Relaxed structures: HfZrAsP

Films of HfZrAsP with (11-20) faces were cut to different thicknesses. Each has the bulk's composition, and bare surfaces. The in-plane lattice was held at the bulk's, and all atoms relaxed.

The (11-20) surface of HfZrAsP (P-6m2), 3.7 Å film, relaxed in r2SCAN:
16
Lattice="12.6338 0 0 0 6.4712 0 0 0 14.847" pbc="T T F"
As 6.317 1.968 6.067
As 0 2.386 6.095
P 3.211 5.373 6.287
P 9.422 5.373 6.287
Zr 1.613 0.635 7.275
Zr 11.021 0.635 7.275
Hf 4.749 3.678 7.323
Hf 7.884 3.678 7.323
Hf 4.749 0.443 7.524
Hf 7.884 0.443 7.524
Zr 1.613 3.871 7.572
Zr 11.021 3.871 7.572
P 3.211 2.138 8.56
P 9.422 2.138 8.56
As 6.317 5.203 8.78
As 0 5.622 8.752

The (11-20) surface of HfZrAsP (P-6m2), 3.7 Å film, relaxed in PBEsol:
16
Lattice="12.5698 0 0 0 6.398 0 0 0 14.847" pbc="T T F"
As 6.285 1.814 6.071
As 0 2.509 6.117
P 3.184 5.304 6.291
P 9.386 5.304 6.291
Zr 1.607 0.693 7.185
Zr 10.963 0.693 7.185
Hf 4.72 3.571 7.255
Hf 7.85 3.571 7.255
Hf 4.72 0.372 7.591
Hf 7.85 0.372 7.591
Zr 1.607 3.892 7.662
Zr 10.963 3.892 7.662
P 3.184 2.105 8.556
P 9.386 2.105 8.556
As 0 5.708 8.73
As 6.285 5.013 8.776

The (11-20) surface of HfZrAsP (P-6m2), 5.5 Å film, relaxed in r2SCAN:
24
Lattice="12.6338 0 0 0 6.4712 0 0 0 16.694" pbc="T T F"
As 6.317 1.342 6.332
As 0 2.979 6.345
P 3.224 5.389 6.373
P 9.409 5.389 6.373
Zr 1.757 0.989 6.715
Zr 10.877 0.989 6.715
Hf 4.604 3.319 6.757
Hf 8.03 3.319 6.757
Hf 4.639 0.145 8.347
Hf 7.995 0.145 8.347
P 3.176 2.151 8.347
P 9.458 2.151 8.347
Zr 1.69 4.167 8.347
Zr 10.944 4.167 8.347
As 6.317 4.492 8.347
As 0 6.333 8.347
Hf 4.604 3.319 9.937
Hf 8.03 3.319 9.937
Zr 1.757 0.989 9.979
Zr 10.877 0.989 9.979
As 0 2.979 10.349
P 3.224 5.389 10.321
P 9.409 5.389 10.321
As 6.317 1.342 10.362

The (11-20) surface of HfZrAsP (P-6m2), 5.5 Å film, relaxed in PBEsol:
24
Lattice="12.5698 0 0 0 6.398 0 0 0 16.694" pbc="T T F"
As 6.285 1.29 6.373
As 0 2.975 6.398
P 3.205 5.328 6.372
P 9.365 5.328 6.372
Zr 1.752 0.991 6.71
Zr 10.818 0.991 6.71
Hf 4.575 3.264 6.752
Hf 7.994 3.264 6.752
Hf 4.605 0.122 8.347
Hf 7.965 0.122 8.347
P 3.15 2.129 8.347
P 9.42 2.129 8.347
Zr 1.69 4.153 8.347
Zr 10.88 4.153 8.347
As 6.285 4.413 8.347
As 0 6.298 8.347
Hf 4.575 3.264 9.942
Hf 7.994 3.264 9.942
Zr 1.752 0.991 9.984
Zr 10.818 0.991 9.984
As 6.285 1.29 10.321
As 0 2.975 10.296
P 3.205 5.328 10.322
P 9.365 5.328 10.322

The (11-20) surface of HfZrAsP (P-6m2), 7.4 Å film, relaxed in r2SCAN:
32
Lattice="12.6338 0 0 0 6.4712 0 0 0 18.5409" pbc="T T F"
P 3.22 5.377 6.295
P 9.413 5.377 6.295
As 6.317 1.366 6.358
As 0 2.952 6.366
Zr 1.769 1.001 6.79
Zr 10.864 1.001 6.79
Hf 4.6 3.319 6.842
Hf 8.034 3.319 6.842
Hf 4.616 0.06 8.198
Hf 8.018 0.06 8.198
Zr 1.713 4.251 8.215
Zr 10.921 4.251 8.215
As 6.317 4.418 8.428
As 0 6.39 8.38
P 3.191 2.157 8.487
P 9.442 2.157 8.487
As 6.317 1.182 10.113
P 3.191 5.393 10.054
P 9.442 5.393 10.054
As 0 3.154 10.161
Zr 1.713 1.015 10.326
Zr 10.921 1.015 10.326
Hf 4.616 3.296 10.343
Hf 8.018 3.296 10.343
Hf 4.6 0.083 11.699
Hf 8.034 0.083 11.699
Zr 1.769 4.237 11.751
Zr 10.864 4.237 11.751
P 3.22 2.141 12.246
P 9.413 2.141 12.246
As 6.317 4.602 12.183
As 0 6.188 12.175

The (11-20) surface of HfZrAsP (P-6m2), 7.4 Å film, relaxed in PBEsol:
32
Lattice="12.5698 0 0 0 6.398 0 0 0 18.5409" pbc="T T F"
P 3.197 5.317 6.303
P 9.373 5.317 6.303
As 6.285 1.32 6.411
As 0 2.941 6.428
Zr 1.763 0.998 6.807
Zr 10.807 0.998 6.807
Hf 4.574 3.271 6.852
Hf 7.996 3.271 6.852
Hf 4.584 0.048 8.21
Hf 7.985 0.048 8.21
Zr 1.71 4.217 8.227
Zr 10.86 4.217 8.227
As 6.285 4.354 8.448
As 0 6.334 8.405
P 3.169 2.134 8.498
P 9.401 2.134 8.498
P 3.169 5.333 10.043
P 9.401 5.333 10.043
As 6.285 1.155 10.092
As 0 3.135 10.136
Zr 1.71 1.018 10.314
Zr 10.86 1.018 10.314
Hf 4.584 3.247 10.33
Hf 7.985 3.247 10.33
Hf 4.574 0.072 11.689
Hf 7.996 0.072 11.689
Zr 1.763 4.197 11.734
Zr 10.807 4.197 11.734
As 6.285 4.519 12.13
As 0 6.14 12.113
P 3.197 2.118 12.238
P 9.373 2.118 12.238

The (11-20) surface of HfZrAsP (P-6m2), 9.2 Å film, relaxed in r2SCAN:
40
Lattice="12.6338 0 0 0 6.4712 0 0 0 20.3879" pbc="T T F"
As 6.317 1.325 6.324
As 0 2.989 6.327
P 3.231 5.383 6.317
P 9.403 5.383 6.317
Zr 1.744 0.983 6.722
Zr 10.89 0.983 6.722
Hf 4.632 3.331 6.779
Hf 8.001 3.331 6.779
Hf 4.626 0.112 8.201
Hf 8.008 0.112 8.201
Zr 1.711 4.204 8.198
Zr 10.922 4.204 8.198
P 3.184 2.154 8.358
P 9.449 2.154 8.358
As 6.317 4.429 8.416
As 0 6.375 8.366
Zr 1.769 1.095 10.194
As 6.317 1.099 10.194
Zr 10.865 1.095 10.194
As 0 3.23 10.194
Hf 4.568 3.211 10.194
Hf 8.066 3.211 10.194
P 3.212 5.397 10.194
P 9.422 5.397 10.194
P 3.184 2.154 12.03
P 9.449 2.154 12.03
As 6.317 4.429 11.972
As 0 6.375 12.022
Hf 4.626 0.112 12.187
Hf 8.008 0.112 12.187
Zr 1.711 4.204 12.19
Zr 10.922 4.204 12.19
Hf 4.632 3.331 13.609
Hf 8.001 3.331 13.609
Zr 1.744 0.983 13.666
Zr 10.89 0.983 13.666
As 6.317 1.325 14.064
As 0 2.989 14.061
P 3.231 5.383 14.071
P 9.403 5.383 14.071

The (11-20) surface of HfZrAsP (P-6m2), 9.2 Å film, relaxed in PBEsol:
40
Lattice="12.5698 0 0 0 6.398 0 0 0 20.3879" pbc="T T F"
P 3.208 5.322 6.34
P 9.362 5.322 6.34
As 6.285 1.272 6.387
As 0 2.981 6.41
Zr 1.728 0.978 6.746
Zr 10.842 0.978 6.746
Hf 4.615 3.281 6.795
Hf 7.955 3.281 6.795
Hf 4.591 0.084 8.241
Hf 7.979 0.084 8.241
Zr 1.715 4.19 8.247
Zr 10.855 4.19 8.247
P 3.162 2.133 8.372
P 9.407 2.133 8.372
As 6.285 4.364 8.445
As 0 6.32 8.401
Zr 1.764 1.082 10.194
As 6.285 1.072 10.194
Zr 10.806 1.082 10.194
As 0 3.209 10.194
Hf 4.541 3.174 10.194
Hf 8.029 3.174 10.194
P 3.19 5.336 10.194
P 9.38 5.336 10.194
As 6.285 4.364 11.943
P 3.162 2.133 12.016
P 9.407 2.133 12.016
As 0 6.32 11.987
Hf 4.591 0.084 12.147
Hf 7.979 0.084 12.147
Zr 1.715 4.19 12.141
Zr 10.855 4.19 12.141
Zr 1.728 0.978 13.641
Zr 10.842 0.978 13.641
Hf 4.615 3.281 13.593
Hf 7.955 3.281 13.593
As 6.285 1.272 14.001
As 0 2.981 13.978
P 3.208 5.322 14.048
P 9.362 5.322 14.048
